Computed properties of In2CaF4 (I4/mmm)

This crystal was derived from In2PbF4 (I4/mmm) by replacing Pb by Ca.

Structure relaxed by rev-vdW-DF2 in the program VASP. Also run on that structure: G0W0@PBEsol (VASP). Relaxed separately: r2SCAN+rVV10 (VASP).

Computing times, on virtual CPUs of a shared Intel Xeon server
Method | k-points | One run
rev-vdW-DF2 (VASP) | 6×6×6 | 3.1 min on 1 CPU
r2SCAN+rVV10 (VASP) | 6×6×6 | 3.7 min on 2 CPUs
M05-2X (VASP) | 3×3×3 | 2.3 min on 4 CPUs
HSE06 (VASP) | 3×3×3 | 1.8 min on 4 CPUs
G0W0@PBEsol (VASP) | 4×4×4 | 51 min on 16 CPUs
evGW0@r2SCAN (VASP) | 4×4×4 | 26 min on 16 CPUs
One run is the wall time to compute the 7-atom cell from scratch, at fixed geometry with those k-points, plus any analysis of its bands, orbitals and charges, which differs between methods.

The G0W0@PBEsol gap is rough, as its basis and k-mesh aren't fully converged. Optical values are for the mean permittivity over polarisations, from direct transitions, broadened by 0.1 eV or more, and lack excitons, local fields and phonons. They have a k-mesh of their own (10×10×10), which can leave them a few per cent off. For G0W0@PBEsol they come from the transitions of rev-vdW-DF2, all moved by the difference between the direct gaps, which can jump by a few tenths of an eV where that gap changes its k-point or its bands. The onset of absorption is not the band gap. In tests on known crystals, it was typically 23% too low in PBEsol and 8% too low in r2SCAN. In tests on transparent crystals, the index at 589 nm was typically 11% too high in PBEsol and 6% too high in r2SCAN.

Property | Method and value
Band gap (eV) | rev-vdW-DF2 gives 1.52, G0W0@PBEsol gives 2.39, r2SCAN+rVV10 gives 0.98
Formation energy (eV/atom) | rev-vdW-DF2 gives −2.776, r2SCAN+rVV10 gives −2.921
Volume per atom (Å³) | rev-vdW-DF2 gives 17.40, r2SCAN+rVV10 gives 16.51
Onset of strong absorption (10 per μm), in eV | rev-vdW-DF2 gives 2.35, G0W0@PBEsol gives 3.31, r2SCAN+rVV10 gives 2.19
Reflectance at 589 nm (%) | rev-vdW-DF2 gives 27.7, G0W0@PBEsol gives 17.5, r2SCAN+rVV10 gives 36.3

In rev-vdW-DF2 the gap is indirect; the valence edge is mainly In s and F p; the conduction edge is mainly In p. The self-consistent evGW0@r2SCAN in the program VASP gives a band gap of 2.52 eV. M05-2X typically makes a semiconductor's gap 2.1 eV too wide. The hybrid M05-2X in the program VASP disagrees on the band gap, giving 3.59 eV.

The crystal is tetragonal (I4/mmm). Its primitive cell in POSCAR format:
In2CaF4
1.0
0 -3.9294 0
-3.9294 0 0
1.9647 -1.9647 -7.8865
F In Ca
4 2 1
Direct
0.5855 0.9145 0.8289
0.4145 0.0855 0.1711
0.0855 0.4145 0.8289
0.9145 0.5855 0.1711
0.3224 0.6776 0.3551
0.6776 0.3224 0.6449
0 0 0